Relaxed structures: SrZnCl4

In SrZnCl4, a fraction x of the Sr atoms was replaced by Ca. Every composition used one cell of 12 atoms with 2 of these sites, and the atoms and the lattice relaxed.

SrZnCl4 (I41/a), relaxed in SOGGA (VASP):
{"group": "I4_1/a", "origin": 2, "cell": {"a": 6.423, "c": 14.218}, "sites": [["Cl", "16f", 0.1576, 0.492, 0.2923], ["Sr", "4a", 0, 0.25, 0.125], ["Zn", "4b", 0, 0.25, 0.625]]}

SrZnCl4 (I41/a), relaxed in r2SCAN+D3(BJ)-ATM (our DFT code):
{"group": "I4_1/a", "origin": 2, "cell": {"a": 6.48, "c": 14.311}, "sites": [["Cl", "16f", 0.1569, 0.4923, 0.293], ["Sr", "4a", 0, 0.25, 0.125], ["Zn", "4b", 0, 0.25, 0.625]]}

SrZnCl4 (I41/a), relaxed in optB88-vdW (CP2K):
{"group": "I4_1/a", "origin": 2, "cell": {"a": 6.519, "c": 14.442}, "sites": [["Cl", "16f", 0.1594, 0.4909, 0.792], ["Sr", "4b", 0, 0.25, 0.625], ["Zn", "4a", 0, 0.25, 0.125]]}

SrCaZn2Cl8 (I-4), relaxed in SOGGA (VASP):
{"group": "I-4", "cell": {"a": 6.344, "c": 13.983}, "sites": [["Ca", "2d", 0, 0.5, 0.75], ["Cl", "8g", 0.1571, 0.7397, 0.5855], ["Cl", "8g", 0.167, 0.2362, 0.1702], ["Sr", "2a", 0, 0, 0], ["Zn", "2b", 0, 0, 0.5], ["Zn", "2c", 0, 0.5, 0.25]]}

SrCaZn2Cl8 (I-4), relaxed in r2SCAN+D3(BJ)-ATM (our DFT code):
{"group": "I-4", "cell": {"a": 6.399, "c": 14.084}, "sites": [["Ca", "2d", 0, 0.5, 0.75], ["Cl", "8g", 0.1565, 0.7399, 0.5847], ["Cl", "8g", 0.1665, 0.2365, 0.171], ["Sr", "2a", 0, 0, 0], ["Zn", "2b", 0, 0, 0.5], ["Zn", "2c", 0, 0.5, 0.25]]}

SrCaZn2Cl8 (I-4), relaxed in optB88-vdW (CP2K):
{"group": "I-4", "cell": {"a": 6.442, "c": 14.197}, "sites": [["Ca", "2d", 0, 0.5, 0.75], ["Cl", "8g", 0.159, 0.7386, 0.5857], ["Cl", "8g", 0.1691, 0.2348, 0.1702], ["Sr", "2a", 0, 0, 0], ["Zn", "2b", 0, 0, 0.5], ["Zn", "2c", 0, 0.5, 0.25]]}

CaZnCl4 (I41/a), relaxed in r2SCAN (our DFT code):
{"group": "I4_1/a", "origin": 2, "cell": {"a": 6.347, "c": 13.933}, "sites": [["Ca", "4a", 0, 0.25, 0.125], ["Cl", "16f", 0.1662, 0.4843, 0.2938], ["Zn", "4b", 0, 0.25, 0.625]]}

CaZnCl4 (I41/a), relaxed in SOGGA (VASP):
{"group": "I4_1/a", "origin": 2, "cell": {"a": 6.27, "c": 13.723}, "sites": [["Ca", "4a", 0, 0.25, 0.125], ["Cl", "16f", 0.1669, 0.4842, 0.2922], ["Zn", "4b", 0, 0.25, 0.625]]}

CaZnCl4 (I41/a), relaxed in r2SCAN+D3(BJ)-ATM (our DFT code):
{"group": "I4_1/a", "origin": 2, "cell": {"a": 6.322, "c": 13.832}, "sites": [["Ca", "4a", 0, 0.25, 0.125], ["Cl", "16f", 0.1666, 0.4844, 0.2932], ["Zn", "4b", 0, 0.25, 0.625]]}
